Orthorhombic VMo from first principles

The starting structure is a calculated one from the Open Quantum Materials Database.

We optimised the atoms and lattice with plane-wave r2SCAN in our DFT code, keeping the symmetry. For comparison we relaxed it with PBEsol (our DFT code), the machine-learned potential PET-OMat-S and the hybrid HSE06 (our DFT code).

Computing times, on virtual CPUs of a shared AMD EPYC server
Method | k-points | One run
r2SCAN (our DFT code) | 12×8×4 | 62 s on 1 CPU
r2SCAN (VASP) | 12×8×4 | not given
PBEsol (our DFT code) | 12×8×4 | 47 s on 1 CPU
r2SCAN-L (VASP) | 12×8×4 | not given
r2SCAN+D3(BJ)-ATM+SOC (our DFT code) | 12×8×4 | 1.7 min on 2 CPUs
HSE06 (our DFT code) | 11×8×4 | 58 s on 6 CPUs
PET-OMat-S | n/a | under 1 s on 1 CPU
One run is the wall time to compute the 8-atom cell from scratch, at fixed geometry with those k-points, plus any analysis of its bands, orbitals and charges, which differs between methods.

HSE06 tends to make a metal's bands too wide and its moments too large, so a GGA is often nearer to measurement. The density of states is a broadened average over interpolated bands, and can be 20% or more from the value at the Fermi level itself. The k-mesh alone can make changes of about 3% in the density of states, so its trend here is hardly resolved.

Orthorhombic, Pmmn (No. 59, origin choice 1), with a = 3.076 Å, b = 4.367 Å, c = 8.570 Å
V 2a (0, 0, 0.999), 2b (1/2, 0, 0.243)
Mo 2a (0, 0, 0.501), 2b (0, 1/2, 0.242)

At 0 K, PBEsol finds no imaginary vibration at the zone centre.

Method | Formation energy (eV/atom) | Bulk modulus (GPa) | Density of states within 0.4 eV of E_F (states/eV per atom) | Shear modulus (GPa)
r2SCAN | −0.101 | n/a | 0.83 | n/a
PBEsol | −0.097 | 240 | 0.84 | 83
PET-OMat-S | −0.088 | 214 | n/a | 63
HSE06 | −0.112 | 250 | 0.64 | n/a

A sample of this composition has been made, with a cell that fits Im-3m (quoted by Rudy et al., 1962).